Relaxed structures: VFeCoGa

Biaxial strain was applied to VFeCoGa in the (001) plane. Positive strain is tensile. The atoms and the rest of the lattice relaxed, so that the only stress is the imposed one.

VFeCoGa (F-43m), spin-polarized, relaxed in N12 (VASP):
{"group": "F-43m", "cell": {"a": 5.671}, "sites": [["Co", "4d", 0.25, 0.25, 0.75], ["Fe", "4c", 0.25, 0.25, 0.25], ["Ga", "4b", 0, 0, 0.5], ["V", "4a", 0, 0, 0]]}

VFeCoGa (F-43m), -1.6% biaxial strain in the (001) plane, spin-polarized, relaxed in r2SCAN (our DFT code):
{"group": "I-4m2", "cell": {"a": 3.97, "c": 5.833}, "sites": [["Co", "2c", 0, 0.5, 0.25], ["Fe", "2d", 0, 0.5, 0.75], ["Ga", "2b", 0, 0, 0.5], ["V", "2a", 0, 0, 0]]}

VFeCoGa (F-43m), -1.6% biaxial strain in the (001) plane, spin-polarized, relaxed in PBEsol (our DFT code):
{"group": "I-4m2", "cell": {"a": 3.941, "c": 5.818}, "sites": [["Co", "2c", 0, 0.5, 0.25], ["Fe", "2d", 0, 0.5, 0.75], ["Ga", "2b", 0, 0, 0.5], ["V", "2a", 0, 0, 0]]}

VFeCoGa (F-43m), -0.8% biaxial strain in the (001) plane, spin-polarized, relaxed in r2SCAN (our DFT code):
{"group": "I-4m2", "cell": {"a": 4.003, "c": 5.767}, "sites": [["Co", "2c", 0, 0.5, 0.25], ["Fe", "2d", 0, 0.5, 0.75], ["Ga", "2b", 0, 0, 0.5], ["V", "2a", 0, 0, 0]]}

VFeCoGa (F-43m), -0.8% biaxial strain in the (001) plane, spin-polarized, relaxed in PBEsol (our DFT code):
{"group": "I-4m2", "cell": {"a": 3.973, "c": 5.74}, "sites": [["Co", "2c", 0, 0.5, 0.25], ["Fe", "2d", 0, 0.5, 0.75], ["Ga", "2b", 0, 0, 0.5], ["V", "2a", 0, 0, 0]]}

VFeCoGa (F-43m), +0.8% biaxial strain in the (001) plane, spin-polarized, relaxed in r2SCAN (our DFT code) (doubtful):
{"group": "I-4m2", "cell": {"a": 4.067, "c": 5.636}, "sites": [["Co", "2d", 0, 0.5, 0.75], ["Fe", "2c", 0, 0.5, 0.25], ["Ga", "2b", 0, 0, 0.5], ["V", "2a", 0, 0, 0]]}

VFeCoGa (F-43m), +0.8% biaxial strain in the (001) plane, spin-polarized, relaxed in PBEsol (our DFT code):
{"group": "I-4m2", "cell": {"a": 4.037, "c": 5.593}, "sites": [["Co", "2c", 0, 0.5, 0.25], ["Fe", "2d", 0, 0.5, 0.75], ["Ga", "2b", 0, 0, 0.5], ["V", "2a", 0, 0, 0]]}

VFeCoGa (F-43m), +1.6% biaxial strain in the (001) plane, spin-polarized, relaxed in r2SCAN (our DFT code) (doubtful):
{"group": "I-4m2", "cell": {"a": 4.099, "c": 5.565}, "sites": [["Co", "2c", 0, 0.5, 0.25], ["Fe", "2d", 0, 0.5, 0.75], ["Ga", "2b", 0, 0, 0.5], ["V", "2a", 0, 0, 0]]}

VFeCoGa (F-43m), +1.6% biaxial strain in the (001) plane, spin-polarized, relaxed in PBEsol (our DFT code):
{"group": "I-4m2", "cell": {"a": 4.069, "c": 5.534}, "sites": [["Co", "2c", 0, 0.5, 0.25], ["Fe", "2d", 0, 0.5, 0.75], ["Ga", "2b", 0, 0, 0.5], ["V", "2a", 0, 0, 0]]}

VFeCoGa (F-43m), +1.6% biaxial strain in the (001) plane, spin-polarized, relaxed in N12 (VASP):
{"group": "I-4m2", "cell": {"a": 4.074, "c": 5.551}, "sites": [["Co", "2c", 0, 0.5, 0.25], ["Fe", "2d", 0, 0.5, 0.75], ["Ga", "2b", 0, 0, 0.5], ["V", "2a", 0, 0, 0]]}

VFeCoGa (F-43m), +1.6% biaxial strain in the (001) plane, other dimensions held, spin-polarized, relaxed in r2SCAN (our DFT code) (doubtful):
{"group": "I-4m2", "cell": {"a": 4.099, "c": 5.706}, "sites": [["Co", "2c", 0, 0.5, 0.25], ["Fe", "2d", 0, 0.5, 0.75], ["Ga", "2b", 0, 0, 0.5], ["V", "2a", 0, 0, 0]]}

VFeCoGa (F-43m), +1.6% biaxial strain in the (001) plane, other dimensions held, spin-polarized, relaxed in PBEsol (our DFT code):
{"group": "I-4m2", "cell": {"a": 4.069, "c": 5.664}, "sites": [["Co", "2c", 0, 0.5, 0.25], ["Fe", "2d", 0, 0.5, 0.75], ["Ga", "2b", 0, 0, 0.5], ["V", "2a", 0, 0, 0]]}
